Relaxed structures: InGaPAs

Hydrostatic pressure was applied to InGaPAs. The atoms and the lattice relaxed at each pressure.

InGaPAs (P3m1), at 1 GPa, relaxed in PBEsol (VASP):
{"group": "P3m1", "cell": {"a": 4.034, "c": 6.715}, "sites": [["As", "1c", "2/3", "1/3", 0.1443], ["Ga", "1c", "2/3", "1/3", 0.5074], ["In", "1a", 0, 0, 0.9889], ["P", "1a", 0, 0, 0.6114]]}

InGaPAs (P3m1), at 2 GPa, relaxed in PBEsol (VASP):
{"group": "P3m1", "cell": {"a": 4.014, "c": 6.689}, "sites": [["As", "1c", "2/3", "1/3", 0.1447], ["Ga", "1c", "2/3", "1/3", 0.5076], ["In", "1a", 0, 0, 0.9885], ["P", "1a", 0, 0, 0.6112]]}

InGaPAs (P3m1), at 3 GPa, relaxed in PBEsol (VASP):
{"group": "P3m1", "cell": {"a": 3.995, "c": 6.663}, "sites": [["As", "1c", "2/3", "1/3", 0.1451], ["Ga", "1c", "2/3", "1/3", 0.5077], ["In", "1a", 0, 0, 0.9881], ["P", "1a", 0, 0, 0.611]]}

InGaPAs (P3m1), at 4 GPa, relaxed in PBEsol (VASP):
{"group": "P3m1", "cell": {"a": 3.977, "c": 6.64}, "sites": [["As", "1c", "2/3", "1/3", 0.1455], ["Ga", "1c", "2/3", "1/3", 0.5079], ["In", "1a", 0, 0, 0.9877], ["P", "1a", 0, 0, 0.6108]]}
